Tetragonal Li2InAlS4 from first principles

Li2InAlS4 was modelled from Cu2InAlS4 (I-4; itself made from CuInS2 by substitution) by replacing Cu by Li.

Method
PBE: plane-wave DFT (GPAW), gave the structure
PET-OMAD-S: machine-learned potential, relaxed for itself

Computing times, on virtual CPUs of a shared server
Method | k-points | One run
PBE (GPAW) | 7×7×7 | 2.3 min on 2 CPUs
PET-OMAD-S | n/a | under 1 s on 1 CPU
One run is the wall time to compute the 8-atom cell from scratch, at fixed geometry with those k-points, plus any analysis of its bands, orbitals and charges, which differs between methods.

The formation energy's elemental references include the S8 molecule.

Properties
Property | PBE | PET-OMAD-S
Band gap (eV) | 2.85 | n/a
Formation energy (eV/atom) | −1.128 | −1.117
Volume per atom (Å³) | 21.77 | 20.91
Bulk modulus (GPa) | n/a | 42
Harmonic-mean electron mass (m_e) | 0.373 | n/a
Harmonic-mean hole mass (m_e) | 0.74 | n/a

In PBE the gap is direct; the valence edge is mainly S p; the conduction edge is mainly S s, S p and In s.

Stability
At 0 K, PET-OMAD-S finds no imaginary vibration in a supercell of 64 atoms.

Structure
The crystal is tetragonal, I-4 (No. 82), with a = 5.684 Å, c = 10.783 Å. Its sites are Al 2b (0, 0, 1/2); S 8g (0.268, 0.261, 0.1176); Li 2d (1/2, 0, 1/4), 2a (0, 0, 0); In 2c (0, 1/2, 1/4). Li has 4 S at 2.45 to 2.48 Å; Al has 4 S at 2.28 Å; In has 4 S at 2.49 Å.